Relaxed structures: ZrTaC2

In strained ZrTaC2, one Ta atom in 8 was replaced by Ti or Mo. All runs used one cell of 32 atoms, in which the atoms and the lattice normal to the strained plane relaxed.

ZrTaC2 (P4/mmm), under -1.6% of biaxial strain in the (001) plane, relaxed in PBE (Quantum ESPRESSO):
{"group": "P4/mmm", "cell": {"a": 3.193, "c": 4.598}, "sites": [["C", "1b", 0, 0, 0.5], ["C", "1c", 0.5, 0.5, 0], ["Ta", "1a", 0, 0, 0], ["Zr", "1d", 0.5, 0.5, 0.5]]}

Ti substituting for Ta in ZrTaC2 (P4/mmm), under -1.6% of biaxial strain in the (001) plane, 1 in 8, relaxed in PBE (Quantum ESPRESSO):
{"group": "I4/mmm", "cell": {"a": 9.03, "c": 9.184}, "sites": [["C", "4d", 0, 0.5, 0.25], ["C", "4e", 0, 0, 0.2522], ["C", "8f", 0.25, 0.25, 0.25], ["C", "8i", 0, 0.2493, 0], ["C", "8j", 0, 0.2503, 0.5], ["Ta", "2b", 0, 0, 0.5], ["Ta", "4c", 0, 0.5, 0], ["Ta", "8h", 0.2484, 0.2484, 0], ["Ti", "2a", 0, 0, 0], ["Zr", "16n", 0, 0.2494, 0.2497]]}

Mo substituting for Ta in ZrTaC2 (P4/mmm), under -1.6% of biaxial strain in the (001) plane, 1 in 8, relaxed in PBE (Quantum ESPRESSO):
{"group": "I4/mmm", "cell": {"a": 9.03, "c": 9.181}, "sites": [["C", "4d", 0, 0.5, 0.25], ["C", "4e", 0, 0, 0.2557], ["C", "8f", 0.25, 0.25, 0.25], ["C", "8i", 0, 0.2523, 0], ["C", "8j", 0, 0.2504, 0.5], ["Mo", "2a", 0, 0, 0], ["Ta", "2b", 0, 0, 0.5], ["Ta", "4c", 0, 0.5, 0], ["Ta", "8h", 0.2482, 0.2482, 0], ["Zr", "16n", 0, 0.2487, 0.2486]]}
